Computed properties of Ag3Cu2 (R-3m)

The starting structure is a calculated one from the Open Quantum Materials Database.

We optimised the atoms and lattice with plane-wave r2SCAN in our DFT code, keeping the symmetry. For comparison we relaxed it with PBEsol (our DFT code) and the machine-learned potential PET-OMat-S.

Computing times, on virtual CPUs of a shared AMD EPYC server
Method | k-points | One run
r2SCAN (our DFT code) | 15×15×15 | 82 s on 2 CPUs
r2SCAN (VASP) | 15×15×15 | not given
PBEsol (our DFT code) | 15×15×15 | 81 s on 1 CPU
r2SCAN+D4 (our DFT code) | 15×15×15 | 77 s on 1 CPU
HSE06 (our DFT code) | 14×14×14 | 44 s on 16 CPUs
PET-OMat-S | n/a | under 1 s on 1 CPU
One run is the wall time to compute the 5-atom cell from scratch, at fixed geometry with those k-points, plus any analysis of its bands, orbitals and charges, which differs between methods.

The density of states is a broadened average over interpolated bands, and can be 20% or more from the value at the Fermi level itself.

The crystal is trigonal (R-3m). Its primitive cell in POSCAR format:
Ag3Cu2
1.0
1.4054 2.4341 0
-1.4054 2.4341 0
0 -1.6228 11.0488
Cu Ag
2 3
Direct
0.1947 0.1947 0.5842
0.8053 0.8053 0.4158
0 0 0
0.4068 0.4068 0.2205
0.5932 0.5932 0.7795

At 0 K, PBEsol finds no imaginary vibration at the zone centre. In r2SCAN it is unstable against its elements.

Property | Method and value
Formation energy (eV/atom) | r2SCAN gives 0.101, PBEsol gives 0.092, PET-OMat-S gives 0.085
Volume per atom (Å³) | r2SCAN gives 15.12, PBEsol gives 14.70, PET-OMat-S gives 15.56
Bulk modulus (GPa) | PBEsol gives 132, PET-OMat-S gives 102
Density of states at E_F (states/eV per atom) | r2SCAN gives 0.27, PBEsol gives 0.28
Shear modulus (GPa) | PBEsol gives 36, PET-OMat-S gives 29
Debye temperature from elasticity (K) | PBEsol gives 259, PET-OMat-S gives 234
Highest phonon at Γ (cm⁻¹) | PBEsol gives 239, PET-OMat-S gives 223

It has no band gap in r2SCAN. It has none in HSE06 either.

A sample of this composition has been made, with a cell that fits Fm-3m (Klement, 1962).